Crystal record: Ta4SSe7 (P3m1)

Ta4SSe7 was built from Nb4SSe7 (P3m1; itself made from NbSe2 by substitution) by replacing Nb by Ta.

VASP relaxed the cell in PBE+D3(BJ), with PBE PAW potentials (S, Se, Ta_pv), a 500 eV cutoff, Gaussian smearing of 0.1 eV.

Computing times, on virtual CPUs of a shared server
Method | k-points | One run
PBE+D3(BJ) (VASP) | 12×12×2 | not given
r2SCAN (GPAW) | 12×12×2 | 8.4 min on 8 CPUs
One run is the wall time to compute the 12-atom cell from scratch, at fixed geometry with those k-points, plus any analysis of its bands, orbitals and charges, which differs between methods.

The density of states is a broadened average over interpolated bands, and can be 20% or more from the value at the Fermi level itself. The orbitals' densities at the program's own Fermi level add up to more than the PBE+D3(BJ) density of states. Two such values in three are over 10% too low, and some by half. The formation energy's elemental references include the S8 molecule.

The crystal is trigonal, P3m1 (No. 156), with a = 3.410 Å, c = 24.739 Å. Its sites are S 1c (2/3, 1/3, 0.9337); Se 1a (0, 0, 0.6866), 1a (0, 0, 0.3154), 1c (2/3, 1/3, 0.0634), 1a (0, 0, 0.8229), 1a (0, 0, 0.1790), 1b (1/3, 2/3, 0.4327), 1b (1/3, 2/3, 0.5692); Ta 1b (1/3, 2/3, 0.9943), 1b (1/3, 2/3, 0.2469), 1c (2/3, 1/3, 0.5009), 1b (1/3, 2/3, 0.7549).

Property | PBE+D3(BJ)
Formation energy (eV/atom) | −0.851
Volume per atom (Å³) | 20.76
Density of states within 0.4 eV of E_F (states/eV per atom) | 0.64

It has no band gap in PBE+D3(BJ), and the states at the Fermi level are mainly Ta d.